Relaxed structures: BaPdSn3

The outermost plane of Pd on both faces of a (100) film of BaPdSn3 was replaced by Ni, Pt or Au. The film has 20 atoms in its cell. They relaxed, at the in-plane lattice that an earlier step gave it.

A (100) film of BaPdSn3, about 10 Å thick, relaxed in PBEsol:
20
Lattice="11.1154 0 0 0 4.878 0 0 0 20.3167" pbc="T T F"
Sn 2.841 0 6.377
Sn 1.025 2.439 6.409
Sn 8.388 0 6.478
Ba 5.552 2.439 6.526
Pd 9.528 2.439 6.741
Pd 3.837 0 8.901
Sn 6.488 0 8.887
Ba 11.095 0 8.943
Sn 2.708 2.439 8.871
Sn 8.29 2.439 8.994
Sn 2.732 0 11.323
Sn 8.266 0 11.446
Sn 0.93 2.439 11.43
Ba 5.538 2.439 11.374
Pd 9.395 2.439 11.416
Pd 3.97 0 13.575
Ba 11.11 0 13.791
Sn 2.83 2.439 13.839
Sn 6.582 0 13.908
Sn 8.398 2.439 13.94

A (100) film of BaPdSn3, about 10 Å thick, with Ni for the outermost Pd, relaxed in PBEsol:
20
Lattice="11.1154 0 0 0 4.878 0 0 0 20.5619" pbc="T T F"
Sn 2.737 0 6.519
Sn 8.535 0 6.648
Sn 0.849 2.439 6.596
Ba 5.586 2.439 6.659
Ni 9.49 2.439 6.937
Pd 3.855 0 8.993
Sn 6.52 0 9.011
Sn 2.699 2.439 8.968
Ba 11.112 0 9.137
Sn 8.368 2.439 9.102
Ba 5.555 2.439 11.425
Sn 2.81 0 11.46
Sn 8.257 0 11.594
Sn 0.962 2.439 11.551
Pd 9.413 2.439 11.569
Ni 3.932 0 13.625
Ba 0.029 0 13.903
Sn 2.978 2.439 13.914
Sn 6.406 0 13.966
Sn 8.295 2.439 14.043

A (100) film of BaPdSn3, about 10 Å thick, with Pt for the outermost Pd, relaxed in PBEsol:
20
Lattice="11.1154 0 0 0 4.878 0 0 0 20.5619" pbc="T T F"
Sn 2.817 0 6.464
Sn 0.984 2.439 6.495
Sn 8.436 0 6.557
Ba 5.613 2.439 6.65
Pt 9.526 2.439 6.936
Pd 3.841 0 8.973
Sn 6.494 0 9.019
Sn 2.706 2.439 8.955
Ba 11.071 0 9.051
Sn 8.264 2.439 9.184
Sn 2.707 0 11.377
Sn 0.936 2.439 11.543
Ba 5.514 2.439 11.511
Sn 8.264 0 11.607
Pd 9.399 2.439 11.589
Pt 3.968 0 13.626
Ba 0.056 0 13.912
Sn 2.878 2.439 14.005
Sn 6.542 0 14.067
Sn 8.374 2.439 14.098

A (100) film of BaPdSn3, about 10 Å thick, with Au for the outermost Pd, relaxed in PBEsol:
20
Lattice="11.1154 0 0 0 4.878 0 0 0 20.5619" pbc="T T F"
Sn 2.889 0 6.443
Sn 1.128 2.439 6.501
Sn 8.315 0 6.595
Ba 5.524 2.439 6.681
Au 9.58 2.439 6.857
Pd 3.818 0 9.007
Sn 6.452 0 9.014
Ba 11.109 0 9.023
Sn 2.709 2.439 9.017
Sn 8.228 2.439 9.165
Sn 2.671 0 11.397
Sn 8.267 0 11.545
Sn 0.894 2.439 11.548
Ba 5.551 2.439 11.539
Pd 9.375 2.439 11.555
Au 4.022 0 13.705
Ba 11.081 0 13.881
Sn 2.758 2.439 13.967
Sn 6.686 0 14.061
Sn 8.447 2.439 14.119
